Relaxed structures: Na2HSI

In Na2HSI, one S atom in 8 was replaced by P or Cl. All runs used one cell of 40 atoms, in which the atoms and the lattice relaxed.

Na2HSI (P21/m), relaxed in HSE06 (our DFT code):
{"group": "P2_1/m", "cell": {"a": 7.182, "b": 4.528, "c": 7.878, "beta": 111.47}, "sites": [["H", "2e", 0.203, 0.75, 0.815], ["I", "2e", 0.497, 0.25, 0.7488], ["Na", "2e", 0.2002, 0.75, 0.4722], ["Na", "2e", 0.2055, 0.25, 0.9964], ["S", "2e", 0.0016, 0.75, 0.7507]]}

Na2HSI (P21/m), relaxed in PBEsol (our DFT code):
{"group": "P2_1/m", "cell": {"a": 7.038, "b": 4.486, "c": 7.806, "beta": 111.67}, "sites": [["H", "2e", 0.2118, 0.75, 0.8171], ["I", "2e", 0.4965, 0.25, 0.749], ["Na", "2e", 0.1987, 0.75, 0.4725], ["Na", "2e", 0.2036, 0.25, 0.9948], ["S", "2e", 0.0032, 0.75, 0.7509]]}

Na2HSI (P21/m), relaxed in GAM (VASP):
{"group": "P2_1/m", "cell": {"a": 7.375, "b": 4.596, "c": 8.043, "beta": 111.4}, "sites": [["H", "2e", 0.1939, 0.75, 0.8099], ["I", "2e", 0.4959, 0.25, 0.7485], ["Na", "2e", 0.2, 0.75, 0.4691], ["Na", "2e", 0.2058, 0.25, 0.9988], ["S", "2e", 0.0005, 0.25, 0.2492]]}

Na2HSI (P21/m), relaxed in r2SCAN+D3(BJ)-ATM (our DFT code):
{"group": "P2_1/m", "cell": {"a": 7.085, "b": 4.47, "c": 7.765, "beta": 111.47}, "sites": [["H", "2e", 0.2056, 0.75, 0.8164], ["I", "2e", 0.4975, 0.25, 0.7484], ["Na", "2e", 0.2013, 0.75, 0.4747], ["Na", "2e", 0.2049, 0.25, 0.9943], ["S", "2e", 0.0014, 0.75, 0.7503]]}

P substituting for S in Na2HSI (P21/m), 1 in 8, spin-polarized, relaxed in HSE06 (our DFT code):
40
Lattice="0 -9.1255 0 4.3266 4.5628 7.2581 -10.1663 0 7.3174" pbc="T T T"
S -0.725 -7.978 1.858
S -0.725 -3.429 1.858
Na 0.224 -5.703 3.448
Na 0.09 -1.141 3.455
Na -3.055 -8.055 3.871
Na -3.055 -3.352 3.871
I 1.473 -3.397 5.443
I 1.473 1.116 5.443
I -5.891 -8.006 5.468
P -2.236 -5.703 5.474
I -5.891 -3.401 5.468
S -2.174 -1.141 5.476
H -0.869 -5.703 5.89
H -0.909 -1.141 5.937
H -8.155 -5.703 5.984
H -8.188 -1.141 5.978
Na -1.386 -3.387 7.224
Na -1.386 1.106 7.224
Na -8.691 -7.997 7.293
Na -4.59 -5.703 7.334
Na -8.691 -3.41 7.293
Na -4.415 -1.141 7.294
Na 2.86 -1.141 7.307
Na 2.816 3.422 7.303
H -4.918 -3.38 8.594
H 2.346 -3.384 8.633
H -4.918 1.099 8.594
H 2.346 1.102 8.633
I -7.244 -5.703 9.134
S -3.663 -3.424 9.083
I -7.248 -1.141 9.13
I 0.02 -1.141 9.132
S -3.663 1.142 9.083
I -0.041 3.422 9.085
Na -2.844 -1.141 10.707
Na -2.886 3.422 10.706
Na -5.887 -3.408 11.137
Na -5.887 1.127 11.137
S -5.088 -1.141 12.767
S -5.12 3.422 12.758

P substituting for S in Na2HSI (P21/m), 1 in 8, spin-polarized, relaxed in PBEsol (our DFT code):
40
Lattice="0 -9.0847 0 4.2057 4.5423 7.119 -9.9883 0 7.2405" pbc="T T T"
S -0.737 -7.943 1.838
S -0.737 -3.412 1.838
Na 0.165 -5.678 3.408
Na 0.062 -1.136 3.406
Na -2.987 -8.016 3.817
Na -2.987 -3.34 3.817
I 1.414 -3.376 5.349
I 1.414 1.105 5.349
I -5.8 -7.973 5.404
P -2.208 -5.678 5.399
I -5.8 -3.383 5.404
S -2.136 -1.136 5.398
H -0.814 -5.678 5.78
H -0.862 -1.136 5.886
H -7.967 -5.678 5.972
H -8.005 -1.136 5.97
Na -1.401 -3.377 7.103
Na -1.401 1.106 7.103
Na -8.553 -7.958 7.209
Na -4.496 -5.678 7.234
Na -8.553 -3.398 7.209
Na -4.346 -1.136 7.198
Na 2.779 -1.136 7.186
Na 2.729 3.407 7.177
H -4.895 -3.365 8.42
H 2.211 -3.372 8.43
H -4.895 1.093 8.42
H 2.211 1.1 8.43
S -3.638 -3.407 8.949
S -3.638 1.136 8.949
I -0.087 3.407 8.918
I -7.132 -5.678 9.019
I -7.128 -1.136 9.008
I -0.004 -1.136 8.999
Na -2.847 -1.136 10.555
Na -2.892 3.407 10.552
Na -5.801 -3.394 10.97
Na -5.801 1.123 10.97
S -5.026 -1.136 12.579
S -5.062 3.407 12.572

P substituting for S in Na2HSI (P21/m), 1 in 8, spin-polarized, relaxed in r2SCAN (our DFT code):
40
Lattice="0 -9.0876 0 4.3164 4.5438 7.2155 -10.1103 0 7.2555" pbc="T T T"
S -0.724 -7.944 1.851
S -0.724 -3.415 1.851
Na 0.095 -1.136 3.45
Na 0.215 -5.68 3.45
Na -3.035 -8.022 3.826
Na -3.035 -3.338 3.826
I -5.854 -7.973 5.42
P -2.216 -5.68 5.434
I -5.854 -3.386 5.42
I 1.476 -3.38 5.412
S -2.157 -1.136 5.435
I 1.476 1.108 5.412
H -0.847 -5.68 5.838
H -8.108 -5.68 5.941
H -8.141 -1.136 5.939
H -0.895 -1.136 5.905
Na -8.637 -7.962 7.225
Na -8.637 -3.398 7.225
Na -1.363 -3.373 7.165
Na -4.39 -1.136 7.249
Na -1.363 1.101 7.165
Na -4.545 -5.68 7.283
Na 2.854 -1.136 7.279
Na 2.809 3.408 7.272
H -4.885 -3.371 8.517
H -4.885 1.099 8.517
H 2.341 -3.373 8.571
H 2.341 1.102 8.571
S -3.635 -3.41 9.017
S -3.635 1.138 9.017
I -0.032 3.408 9.023
I -7.204 -5.68 9.066
I -7.205 -1.136 9.061
I 0.027 -1.136 9.075
Na -2.818 -1.136 10.648
Na -2.857 3.408 10.647
Na -5.85 -3.395 11.039
Na -5.85 1.123 11.039
S -5.048 -1.136 12.674
S -5.081 3.408 12.667

P substituting for S in Na2HSI (P21/m), 1 in 8, spin-polarized, relaxed in GAM (VASP):
40
Lattice="0 -9.2518 0 4.4492 4.6259 7.4395 -10.4217 0 7.4809" pbc="T T T"
H -1.979 -8.06 1.45
H -1.979 -3.505 1.45
S -0.715 -8.092 1.883
S -0.715 -3.473 1.883
Na 0.245 -5.782 3.494
Na 0.118 -1.156 3.507
Na -3.12 -8.168 3.987
Na -3.12 -3.397 3.987
I -6.037 -8.117 5.583
P -2.301 -5.782 5.602
I 1.513 -3.451 5.567
I -6.037 -3.448 5.583
S -2.242 -1.156 5.612
I 1.513 1.138 5.567
H -0.976 -1.156 6.036
H -8.41 -5.782 6.059
H -0.971 -5.782 6.105
H -8.436 -1.156 6.065
Na -1.422 -3.442 7.407
Na -1.422 1.129 7.407
Na -8.899 -8.104 7.454
Na -4.729 -5.782 7.501
Na -8.899 -3.461 7.454
Na -4.525 -1.156 7.456
Na 2.932 -1.156 7.471
Na 2.909 3.469 7.464
H -4.996 -3.418 8.853
H -4.996 1.105 8.853
I -7.415 -5.782 9.338
S -3.738 -3.468 9.302
I -7.421 -1.156 9.335
I 0.039 -1.156 9.343
S -3.738 1.156 9.302
I -0.02 3.469 9.325
Na -2.875 -1.156 10.93
Na -2.949 3.469 10.944
Na -6.033 -3.45 11.421
Na -6.033 1.137 11.421
S -5.226 -1.156 13.07
S -5.245 3.469 13.055

P substituting for S in Na2HSI (P21/m), 1 in 8, spin-polarized, relaxed in r2SCAN+D3(BJ)-ATM (our DFT code):
40
Lattice="0 -9.0227 0 4.2744 4.5113 7.1479 -10.0149 0 7.1892" pbc="T T T"
S -0.72 -7.887 1.838
S -0.72 -3.391 1.838
Na 0.204 -5.639 3.425
Na 0.093 -1.128 3.421
Na -3.007 -7.966 3.785
Na -3.007 -3.312 3.785
I -5.798 -7.917 5.368
P -2.199 -5.639 5.381
I -5.798 -3.361 5.368
I 1.462 -3.356 5.361
S -2.138 -1.128 5.381
I 1.462 1.1 5.361
H -0.826 -5.639 5.768
H -8.02 -5.639 5.897
H -8.054 -1.128 5.897
H -0.877 -1.128 5.854
Na -1.352 -3.35 7.095
Na -1.352 1.094 7.095
Na -8.556 -7.904 7.16
Na -4.498 -5.639 7.218
Na -8.556 -3.375 7.16
Na -4.349 -1.128 7.187
Na 2.824 -1.128 7.216
Na 2.781 3.384 7.209
H -4.848 -3.347 8.432
H -4.848 1.091 8.432
H 2.306 -3.351 8.481
H 2.306 1.095 8.481
S -3.599 -3.386 8.934
S -3.599 1.13 8.934
I -0.038 3.384 8.932
I -7.135 -5.639 8.988
I -7.137 -1.128 8.982
I 0.025 -1.128 8.993
Na -2.794 -1.128 10.553
Na -2.834 3.384 10.553
Na -5.791 -3.372 10.936
Na -5.791 1.116 10.936
S -5 -1.128 12.557
S -5.033 3.384 12.552

Cl substituting for S in Na2HSI (P21/m), 1 in 8, spin-polarized, relaxed in HSE06 (our DFT code):
40
Lattice="0 -9.0371 0 4.3695 4.5186 7.3173 -10.0854 0 7.2679" pbc="T T T"
S -0.686 -7.884 1.805
S -0.686 -3.412 1.805
Na 0.102 -1.13 3.435
Na 0.179 -5.648 3.523
Na -2.967 -7.836 3.786
Na -2.967 -3.461 3.786
Cl -2.072 -5.648 5.32
I -5.765 -7.913 5.364
I -5.765 -3.384 5.364
I 1.507 -3.387 5.445
S -2.103 -1.13 5.39
I 1.507 1.128 5.445
H -8.063 -5.648 5.862
H -8.063 -1.13 5.858
H -0.91 -1.13 6.012
Na -4.352 -5.648 7.147
Na -8.559 -7.902 7.214
Na -1.271 -3.524 7.157
Na -8.559 -3.394 7.214
Na -4.301 -1.13 7.223
Na -1.271 1.265 7.157
Na 2.921 -1.13 7.324
Na 2.945 3.389 7.288
H -2.141 -5.648 8.188
H -4.833 -3.406 8.561
H 2.432 -3.379 8.628
H -4.833 1.147 8.561
H 2.432 1.12 8.628
S -3.57 -3.346 9.023
I 0.051 -1.13 9.025
S -3.57 1.087 9.023
I -7.116 -5.648 9.059
I -7.158 -1.13 9.059
I 0.198 3.389 9.148
Na -2.779 3.389 10.623
Na -2.746 -1.13 10.674
Na -5.785 -3.373 11.078
Na -5.785 1.113 11.078
S -4.961 -1.13 12.726
S -4.951 3.389 12.7

Cl substituting for S in Na2HSI (P21/m), 1 in 8, spin-polarized, relaxed in PBEsol (our DFT code):
40
Lattice="0 -8.9493 0 4.2625 4.4747 7.2167 -9.9213 0 7.2175" pbc="T T T"
S -0.684 -7.807 1.792
S -0.684 -3.379 1.792
Na 0.091 -1.119 3.409
Na 0.169 -5.593 3.477
Na -2.91 -7.761 3.756
Na -2.91 -3.425 3.756
I -5.691 -7.84 5.313
Cl -2.049 -5.593 5.265
I -5.691 -3.346 5.313
S -2.071 -1.119 5.344
I 1.464 -3.353 5.383
I 1.464 1.116 5.383
H -7.878 -5.593 5.842
H -7.87 -1.119 5.814
H -0.874 -1.119 6
Na -8.431 -7.831 7.144
Na -4.286 -5.593 7.071
Na -1.284 -3.504 7.079
Na -8.431 -3.356 7.144
Na -1.284 1.267 7.079
Na -4.247 -1.119 7.153
Na 2.853 -1.119 7.235
Na 2.881 3.356 7.214
H -2.153 -5.593 8.127
H -4.825 -3.391 8.45
H 2.311 -3.34 8.503
H 2.311 1.103 8.503
H -4.825 1.153 8.45
S -3.546 -3.315 8.919
I 0.016 -1.119 8.912
S -3.546 1.077 8.919
I -7.001 -5.593 8.966
I -7.043 -1.119 8.977
I 0.186 3.356 9.053
Na -2.77 3.356 10.493
Na -2.741 -1.119 10.561
Na -5.704 -3.343 10.965
Na -5.704 1.105 10.965
S -4.897 -1.119 12.593
S -4.891 3.356 12.57

Cl substituting for S in Na2HSI (P21/m), 1 in 8, spin-polarized, relaxed in r2SCAN (our DFT code):
40
Lattice="0 -8.9904 0 4.3529 4.4952 7.2762 -10.0396 0 7.2227" pbc="T T T"
S -0.682 -7.843 1.795
S -0.682 -3.395 1.795
Na 0.116 -1.124 3.428
Na 0.18 -5.619 3.503
Na -2.945 -7.794 3.755
Na -2.945 -3.444 3.755
I -5.736 -7.873 5.329
Cl -2.06 -5.619 5.286
I -5.736 -3.365 5.329
I 1.503 -3.371 5.412
S -2.092 -1.124 5.361
I 1.503 1.123 5.412
H -8.026 -5.619 5.836
H -8.02 -1.124 5.824
H -0.897 -1.124 5.981
Na -4.325 -5.619 7.118
Na -1.268 -3.506 7.112
Na -1.268 1.258 7.112
Na -8.517 -7.863 7.155
Na -8.517 -3.375 7.155
Na -4.29 -1.124 7.189
Na 2.905 -1.124 7.285
Na 2.932 3.371 7.262
H -2.132 -5.619 8.14
H -4.818 -3.382 8.503
H -4.818 1.134 8.503
H 2.42 -3.356 8.571
H 2.42 1.109 8.571
I -7.086 -5.619 9.003
S -3.556 -3.324 8.972
I -7.126 -1.124 9.005
I 0.049 -1.124 8.981
S -3.556 1.076 8.972
I 0.205 3.371 9.099
Na -2.726 -1.124 10.629
Na -2.754 3.371 10.57
Na -5.763 -3.358 10.999
Na -5.763 1.111 10.999
S -4.937 -1.124 12.647
S -4.927 3.371 12.625

Cl substituting for S in Na2HSI (P21/m), 1 in 8, spin-polarized, relaxed in r2SCAN+D3(BJ)-ATM (our DFT code):
40
Lattice="0 -8.9138 0 4.3095 4.4569 7.216 -9.948 0 7.1679" pbc="T T T"
S -0.675 -7.776 1.782
S -0.675 -3.366 1.782
Na 0.115 -1.114 3.401
Na 0.178 -5.571 3.474
Na -2.915 -7.729 3.727
Na -2.915 -3.413 3.727
Cl -2.048 -5.571 5.243
I -5.684 -7.807 5.287
I -5.684 -3.335 5.287
S -2.073 -1.114 5.321
I 1.488 -3.342 5.367
I 1.488 1.114 5.367
H -7.941 -5.571 5.793
H -7.932 -1.114 5.775
H -0.869 -1.114 5.926
Na -8.442 -7.797 7.094
Na -4.283 -5.571 7.065
Na -1.262 -3.47 7.053
Na -8.442 -3.345 7.094
Na -4.26 -1.114 7.138
Na -1.262 1.241 7.053
Na 2.874 -1.114 7.227
Na 2.904 3.343 7.209
H -2.098 -5.571 8.076
H -4.789 -3.361 8.435
H -4.789 1.132 8.435
H 2.382 -3.326 8.503
H 2.382 1.098 8.503
I -7.025 -5.571 8.932
S -3.527 -3.298 8.901
I -7.063 -1.114 8.936
I 0.045 -1.114 8.911
S -3.527 1.069 8.901
I 0.206 3.343 9.03
Na -2.708 -1.114 10.547
Na -2.731 3.343 10.488
Na -5.713 -3.331 10.909
Na -5.713 1.102 10.909
S -4.896 -1.114 12.545
S -4.887 3.343 12.525
